Relaxed structures: ZrSe2

In ZrSe2, one Se atom in 16 (4-fold site) was replaced by N or As. All runs used one cell of 24 atoms, in which the atoms and the lattice relaxed.

N substituting for Se (4-fold site) in ZrSe2 (P21/c), 1 in 16, relaxed in r2SCAN (our DFT code):
24
Lattice="5.4293 0.1937 6.5539 -6.3834 6.5142 0.0778 -6.6111 -6.7271 -0.1379" pbc="T T T"
Se -3.608 -2.053 0.066
Zr -11.129 0.296 0.962
Se -0.627 -0.827 1.156
Se -7.307 -0.834 1.274
Zr -4.801 0.303 1.264
Se -6.353 -4.256 1.87
Zr -2.084 3.76 2.002
Se -6.219 2.341 2.09
Zr -1.986 -2.704 2.278
Se -3.336 -5.039 2.999
Se -3.179 1.558 3.224
Se -4.294 -1.437 3.316
Se -4.186 5.083 3.32
Zr -5.415 -3.772 4.366
Se -1.146 4.233 4.541
Se -1.174 -2.277 4.675
Zr -5.172 2.7 4.755
Zr 3.673 -0.279 5.201
Se -7.041 0.898 5.201
Se -0.392 0.961 5.345
Zr -3.03 -0.025 5.424
N -4.328 1.332 6.157
Se -4.885 -1.866 6.451
Se 2.666 1.866 6.542

N substituting for Se (4-fold site) in ZrSe2 (P21/c), 1 in 16, relaxed in PBEsol (our DFT code):
24
Lattice="5.2482 0.2198 6.456 -6.095 6.5209 0.0398 -6.344 -6.7634 -0.2002" pbc="T T T"
Se -3.547 -2.11 0.083
Zr -10.65 0.264 0.872
Zr -4.52 0.288 1.147
Se -0.684 -0.691 1.212
Se -7.019 -0.751 1.301
Se -5.96 -4.11 1.655
Se -5.869 2.43 1.877
Zr -1.993 3.798 1.968
Zr -1.906 -2.714 2.253
Se -3.139 -5.082 2.892
Se -2.917 1.509 3.086
Se -4.151 -1.389 3.245
Se -4.068 5.122 3.238
Zr -5.167 -3.747 4.227
Zr -4.889 2.683 4.6
Se -1.218 4.112 4.568
Se -1.211 -2.449 4.69
Se -6.63 0.732 4.908
Zr 3.483 -0.227 5.14
Se -0.167 0.828 5.087
Zr -2.778 -0.049 5.281
N -4.048 1.353 5.993
Se -4.709 -1.869 6.265
Se 2.717 2.014 6.417

N substituting for Se (4-fold site) in ZrSe2 (P21/c), 1 in 16, relaxed in LDA (CP2K):
24
Lattice="5.2812 0.2027 6.4149 -6.1438 6.4309 0.0333 -6.375 -6.6513 -0.1927" pbc="T T T"
Se -3.561 -2.061 0.081
Zr -10.721 0.276 0.872
Zr -4.567 0.302 1.138
Se -0.655 -0.698 1.213
Se -7.042 -0.736 1.284
Se -6.024 -4.063 1.652
Se -5.942 2.394 1.875
Zr -2.001 3.741 1.946
Zr -1.936 -2.672 2.221
Se -3.146 -5.014 2.876
Se -2.964 1.498 3.066
Se -4.175 -1.365 3.226
Se -4.085 5.046 3.221
Zr -5.185 -3.707 4.196
Se -1.181 4.061 4.523
Se -1.188 -2.38 4.641
Zr -4.941 2.655 4.566
Se -6.674 0.738 4.896
Zr 3.541 -0.254 5.109
Se -0.223 0.828 5.06
Zr -2.814 -0.042 5.254
N -4.082 1.342 5.959
Se -4.725 -1.851 6.237
Se 2.721 1.954 6.369

As substituting for Se (4-fold site) in ZrSe2 (P21/c), 1 in 16, relaxed in r2SCAN (our DFT code):
24
Lattice="5.3161 0.0025 6.6382 -6.4198 6.663 0.0174 -6.449 -6.6902 0.0357" pbc="T T T"
As -9.111 1.751 0.136
Se -2.729 1.752 0.079
Se -0.683 -0.991 1.137
Se -7.15 -0.967 1.19
Zr -11.181 0.397 1.395
Zr -4.787 0.401 1.382
Zr -2.223 -2.928 1.974
Zr -2.192 3.746 1.975
Se -6.312 -4.332 2.208
Se -6.303 2.347 2.192
Se -4.291 -1.572 3.285
Se -4.243 5.1 3.275
Se -3.282 -5.128 3.427
Se -3.292 1.561 3.398
Se -1.259 -2.36 4.493
Se -1.23 4.296 4.47
Zr -5.354 -3.787 4.709
Zr -5.332 2.895 4.718
Zr -2.815 -0.399 5.324
Zr 3.679 -0.426 5.287
Se -6.85 0.958 5.536
Se -0.447 0.981 5.515
Se -4.838 -1.82 6.619
Se 1.592 -1.773 6.572

As substituting for Se (4-fold site) in ZrSe2 (P21/c), 1 in 16, relaxed in PBEsol (our DFT code):
24
Lattice="5.2095 0.0125 6.61 -6.2286 6.5884 -0.0225 -6.268 -6.626 -0.0159" pbc="T T T"
As -8.746 1.781 0.047
Se -2.572 1.774 0.029
Se -6.973 -0.903 1.172
Se -0.691 -0.922 1.169
Zr -10.811 0.385 1.28
Zr -4.597 0.401 1.316
Zr -2.182 -2.88 1.969
Zr -2.148 3.717 1.962
Se -6.082 -4.24 2.085
Se -6.067 2.369 2.084
Se -4.175 5.08 3.245
Se -3.093 -5.12 3.326
Se -4.224 -1.517 3.251
Se -3.093 1.504 3.314
Se -1.233 -2.387 4.492
Se -1.194 4.202 4.468
Zr -5.131 -3.758 4.597
Zr -5.105 2.847 4.616
Zr -2.739 -0.399 5.271
Zr 3.568 -0.422 5.274
Se -6.578 0.888 5.385
Se -0.368 0.929 5.419
Se -4.729 -1.839 6.544
Se 1.516 -1.792 6.543

As substituting for Se (4-fold site) in ZrSe2 (P21/c), 1 in 16, relaxed in LDA (CP2K):
24
Lattice="5.1951 0.0097 6.5588 -6.2186 6.5357 -0.0196 -6.254 -6.5693 -0.0106" pbc="T T T"
As -8.737 1.768 0.048
Se -2.573 1.755 0.031
Se -6.943 -0.913 1.165
Se -0.674 -0.925 1.159
Zr -10.79 0.386 1.272
Zr -4.594 0.402 1.31
Zr -2.141 3.688 1.949
Zr -2.175 -2.851 1.956
Se -6.085 -4.221 2.078
Se -6.075 2.339 2.076
Se -4.213 -1.508 3.23
Se -4.166 5.036 3.222
Se -3.092 -5.073 3.303
Se -3.095 1.494 3.296
Se -1.182 4.18 4.433
Se -1.217 -2.353 4.459
Zr -5.129 -3.732 4.568
Zr -5.101 2.823 4.589
Zr -2.736 -0.399 5.236
Zr 3.561 -0.421 5.232
Se -6.583 0.894 5.352
Se -0.39 0.935 5.383
Se -4.721 -1.823 6.5
Se 1.519 -1.77 6.495
